Relaxed structures: FeIr2Rh

Hydrostatic pressure was applied to FeIr2Rh. The atoms and the lattice relaxed at each pressure.

FeIr2Rh (I-4m2), spin-polarized, relaxed in mBEEF (VASP):
{"group": "I-4m2", "cell": {"a": 3.759, "c": 7.478}, "sites": [["Fe", "2a", 0, 0, 0], ["Ir", "2b", 0, 0, 0.5], ["Ir", "2c", 0, 0.5, 0.25], ["Rh", "2d", 0, 0.5, 0.75]]}

FeIr2Rh (I-4m2), spin-polarized, relaxed in HSE06 (our DFT code):
{"group": "I-4m2", "cell": {"a": 3.808, "c": 7.525}, "sites": [["Fe", "2a", 0, 0, 0], ["Ir", "2b", 0, 0, 0.5], ["Ir", "2c", 0, 0.5, 0.25], ["Rh", "2d", 0, 0.5, 0.75]]}

FeIr2Rh (I-4m2), spin-polarized, relaxed in HISS (our DFT code):
{"group": "I-4m2", "cell": {"a": 3.8, "c": 7.494}, "sites": [["Fe", "2a", 0, 0, 0], ["Ir", "2b", 0, 0, 0.5], ["Ir", "2c", 0, 0.5, 0.25], ["Rh", "2d", 0, 0.5, 0.75]]}

FeIr2Rh (I-4m2), at 2 GPa, spin-polarized, relaxed in r2SCAN (our DFT code):
{"group": "I-4m2", "cell": {"a": 3.792, "c": 7.55}, "sites": [["Fe", "2a", 0, 0, 0], ["Ir", "2b", 0, 0, 0.5], ["Ir", "2c", 0, 0.5, 0.25], ["Rh", "2d", 0, 0.5, 0.75]]}

FeIr2Rh (I-4m2), at 2 GPa, spin-polarized, relaxed in PBEsol (our DFT code):
{"group": "I-4m2", "cell": {"a": 3.748, "c": 7.498}, "sites": [["Fe", "2a", 0, 0, 0], ["Ir", "2b", 0, 0, 0.5], ["Ir", "2c", 0, 0.5, 0.25], ["Rh", "2d", 0, 0.5, 0.75]]}

FeIr2Rh (I-4m2), at 2 GPa, spin-polarized, relaxed in LDA (VASP) (doubtful):
{"group": "I-4m2", "cell": {"a": 3.709, "c": 7.46}, "sites": [["Fe", "2a", 0, 0, 0], ["Ir", "2b", 0, 0, 0.5], ["Ir", "2c", 0, 0.5, 0.25], ["Rh", "2d", 0, 0.5, 0.75]]}

FeIr2Rh (I-4m2), at 2 GPa, spin-polarized, relaxed in mBEEF (VASP):
{"group": "I-4m2", "cell": {"a": 3.751, "c": 7.462}, "sites": [["Fe", "2a", 0, 0, 0], ["Ir", "2b", 0, 0, 0.5], ["Ir", "2c", 0, 0.5, 0.25], ["Rh", "2d", 0, 0.5, 0.75]]}

FeIr2Rh (I-4m2), at 2 GPa, spin-polarized, relaxed in HSE06 (our DFT code):
{"group": "I-4m2", "cell": {"a": 3.799, "c": 7.51}, "sites": [["Fe", "2a", 0, 0, 0], ["Ir", "2b", 0, 0, 0.5], ["Ir", "2c", 0, 0.5, 0.25], ["Rh", "2d", 0, 0.5, 0.75]]}

FeIr2Rh (I-4m2), at 2 GPa, spin-polarized, relaxed in HISS (our DFT code):
{"group": "I-4m2", "cell": {"a": 3.792, "c": 7.48}, "sites": [["Fe", "2a", 0, 0, 0], ["Ir", "2b", 0, 0, 0.5], ["Ir", "2c", 0, 0.5, 0.25], ["Rh", "2d", 0, 0.5, 0.75]]}

FeIr2Rh (I-4m2), at 4 GPa, spin-polarized, relaxed in r2SCAN (our DFT code):
{"group": "I-4m2", "cell": {"a": 3.783, "c": 7.535}, "sites": [["Fe", "2a", 0, 0, 0], ["Ir", "2b", 0, 0, 0.5], ["Ir", "2c", 0, 0.5, 0.25], ["Rh", "2d", 0, 0.5, 0.75]]}

FeIr2Rh (I-4m2), at 4 GPa, spin-polarized, relaxed in PBEsol (our DFT code):
{"group": "I-4m2", "cell": {"a": 3.739, "c": 7.483}, "sites": [["Fe", "2a", 0, 0, 0], ["Ir", "2b", 0, 0, 0.5], ["Ir", "2c", 0, 0.5, 0.25], ["Rh", "2d", 0, 0.5, 0.75]]}

FeIr2Rh (I-4m2), at 4 GPa, spin-polarized, relaxed in LDA (VASP) (doubtful):
{"group": "I-4m2", "cell": {"a": 3.699, "c": 7.444}, "sites": [["Fe", "2a", 0, 0, 0], ["Ir", "2b", 0, 0, 0.5], ["Ir", "2c", 0, 0.5, 0.25], ["Rh", "2d", 0, 0.5, 0.75]]}

FeIr2Rh (I-4m2), at 4 GPa, spin-polarized, relaxed in mBEEF (VASP):
{"group": "I-4m2", "cell": {"a": 3.743, "c": 7.448}, "sites": [["Fe", "2a", 0, 0, 0], ["Ir", "2b", 0, 0, 0.5], ["Ir", "2c", 0, 0.5, 0.25], ["Rh", "2d", 0, 0.5, 0.75]]}

FeIr2Rh (I-4m2), at 4 GPa, spin-polarized, relaxed in HSE06 (our DFT code):
{"group": "I-4m2", "cell": {"a": 3.791, "c": 7.496}, "sites": [["Fe", "2a", 0, 0, 0], ["Ir", "2b", 0, 0, 0.5], ["Ir", "2c", 0, 0.5, 0.25], ["Rh", "2d", 0, 0.5, 0.75]]}

FeIr2Rh (I-4m2), at 4 GPa, spin-polarized, relaxed in HISS (our DFT code):
{"group": "I-4m2", "cell": {"a": 3.784, "c": 7.466}, "sites": [["Fe", "2a", 0, 0, 0], ["Ir", "2b", 0, 0, 0.5], ["Ir", "2c", 0, 0.5, 0.25], ["Rh", "2d", 0, 0.5, 0.75]]}

FeIr2Rh (I-4m2), at 6 GPa, spin-polarized, relaxed in r2SCAN (our DFT code):
{"group": "I-4m2", "cell": {"a": 3.775, "c": 7.52}, "sites": [["Fe", "2a", 0, 0, 0], ["Ir", "2b", 0, 0, 0.5], ["Ir", "2c", 0, 0.5, 0.25], ["Rh", "2d", 0, 0.5, 0.75]]}

FeIr2Rh (I-4m2), at 6 GPa, spin-polarized, relaxed in PBEsol (our DFT code):
{"group": "I-4m2", "cell": {"a": 3.73, "c": 7.469}, "sites": [["Fe", "2a", 0, 0, 0], ["Ir", "2b", 0, 0, 0.5], ["Ir", "2c", 0, 0.5, 0.25], ["Rh", "2d", 0, 0.5, 0.75]]}

FeIr2Rh (I-4m2), at 6 GPa, spin-polarized, relaxed in LDA (VASP) (doubtful):
{"group": "I-4m2", "cell": {"a": 3.691, "c": 7.426}, "sites": [["Fe", "2a", 0, 0, 0], ["Ir", "2b", 0, 0, 0.5], ["Ir", "2c", 0, 0.5, 0.25], ["Rh", "2d", 0, 0.5, 0.75]]}

FeIr2Rh (I-4m2), at 6 GPa, spin-polarized, relaxed in mBEEF (VASP):
{"group": "I-4m2", "cell": {"a": 3.735, "c": 7.434}, "sites": [["Fe", "2a", 0, 0, 0], ["Ir", "2b", 0, 0, 0.5], ["Ir", "2c", 0, 0.5, 0.25], ["Rh", "2d", 0, 0.5, 0.75]]}

FeIr2Rh (I-4m2), at 6 GPa, spin-polarized, relaxed in HSE06 (our DFT code):
{"group": "I-4m2", "cell": {"a": 3.782, "c": 7.481}, "sites": [["Fe", "2a", 0, 0, 0], ["Ir", "2b", 0, 0, 0.5], ["Ir", "2c", 0, 0.5, 0.25], ["Rh", "2d", 0, 0.5, 0.75]]}

FeIr2Rh (I-4m2), at 6 GPa, spin-polarized, relaxed in HISS (our DFT code):
{"group": "I-4m2", "cell": {"a": 3.776, "c": 7.453}, "sites": [["Fe", "2a", 0, 0, 0], ["Ir", "2b", 0, 0, 0.5], ["Ir", "2c", 0, 0.5, 0.25], ["Rh", "2d", 0, 0.5, 0.75]]}
